Relaxed structures: IrB2

Films of IrB2 with (100) faces were cut to different thicknesses. Each has the bulk's composition, and bare surfaces. The in-plane lattice was held at the bulk's, and all atoms relaxed.

IrB2 (Pmmn), relaxed in TM (VASP):
{"group": "Pmmn", "origin": 2, "cell": {"a": 3.098, "b": 4.517, "c": 4.018}, "sites": [["B", "4e", 0.25, 0.051, 0.6469], ["Ir", "2a", 0.25, 0.25, 0.1605]]}

The (100) surface of IrB2 (Pmmn), 4.7 Å film, relaxed in r2SCAN (VASP):
9
Lattice="4.5296 0 0 0 4.0219 0 0 0 16.1256" pbc="T T F"
B 1.413 2.594 6.542
B 3.116 2.594 6.542
Ir 2.265 0.699 6.66
B 0.888 1.406 8.063
B 3.642 1.406 8.063
Ir 0 3.364 8.063
Ir 2.265 0.699 9.465
B 1.413 2.594 9.583
B 3.116 2.594 9.583

The (100) surface of IrB2 (Pmmn), 4.7 Å film, relaxed in PBEsol (VASP):
9
Lattice="4.5077 0 0 0 4.0105 0 0 0 16.1256" pbc="T T F"
B 1.401 2.585 6.546
B 3.106 2.585 6.546
Ir 2.254 0.681 6.672
B 0.886 1.413 8.063
B 3.622 1.413 8.063
Ir 0 3.369 8.063
Ir 2.254 0.681 9.454
B 1.401 2.585 9.579
B 3.106 2.585 9.579

The (100) surface of IrB2 (Pmmn), 4.7 Å film, relaxed in TM (VASP):
9
Lattice="4.5155 0 0 0 4.0188 0 0 0 16.1256" pbc="T T F"
B 1.406 2.583 6.556
B 3.109 2.583 6.556
Ir 2.258 0.674 6.683
B 0.885 1.432 8.063
B 3.631 1.432 8.063
Ir 0 3.389 8.063
Ir 2.258 0.674 9.442
B 1.406 2.583 9.569
B 3.109 2.583 9.569

The (100) surface of IrB2 (Pmmn), 6.3 Å film, relaxed in r2SCAN (VASP):
12
Lattice="4.5296 0 0 0 4.0219 0 0 0 17.6884" pbc="T T F"
B 1.406 2.473 6.567
B 3.124 2.473 6.567
Ir 2.265 0.581 6.802
Ir 0 3.323 7.89
B 0.894 1.382 8.116
B 3.635 1.382 8.116
B 1.371 2.64 9.572
B 3.159 2.64 9.572
Ir 2.265 0.699 9.798
Ir 0 3.441 10.886
B 0.859 1.548 11.121
B 3.671 1.548 11.121

The (100) surface of IrB2 (Pmmn), 6.3 Å film, relaxed in PBEsol (VASP):
12
Lattice="4.5077 0 0 0 4.0105 0 0 0 17.6884" pbc="T T F"
B 1.394 2.44 6.575
B 3.113 2.44 6.575
Ir 2.254 0.54 6.828
Ir 0 3.312 7.889
B 0.891 1.374 8.134
B 3.616 1.374 8.134
B 1.363 2.637 9.554
B 3.145 2.637 9.554
Ir 2.254 0.699 9.799
Ir 0 3.47 10.86
B 0.86 1.57 11.113
B 3.648 1.57 11.113

The (100) surface of IrB2 (Pmmn), 6.3 Å film, relaxed in TM (VASP):
12
Lattice="4.5155 0 0 0 4.0188 0 0 0 17.6884" pbc="T T F"
B 1.4 2.444 6.594
B 3.116 2.444 6.594
Ir 2.258 0.536 6.848
Ir 0 3.329 7.905
B 0.888 1.389 8.14
B 3.628 1.389 8.14
B 1.37 2.63 9.549
B 3.146 2.63 9.549
Ir 2.258 0.69 9.784
Ir 0 3.483 10.84
B 0.858 1.575 11.094
B 3.658 1.575 11.094

The (100) surface of IrB2 (Pmmn), 7.8 Å film, relaxed in TM (VASP):
15
Lattice="4.5155 0 0 0 4.0188 0 0 0 19.2512" pbc="T T F"
B 1.407 2.52 6.595
B 3.108 2.52 6.595
Ir 2.258 0.6 6.844
Ir 0 3.392 7.88
B 0.873 1.471 8.142
B 3.642 1.471 8.142
Ir 2.258 0.668 9.626
B 1.312 2.688 9.626
B 3.203 2.688 9.626
B 0.873 1.471 11.11
B 3.642 1.471 11.11
Ir 0 3.392 11.372
Ir 2.258 0.6 12.407
B 1.407 2.52 12.657
B 3.108 2.52 12.657
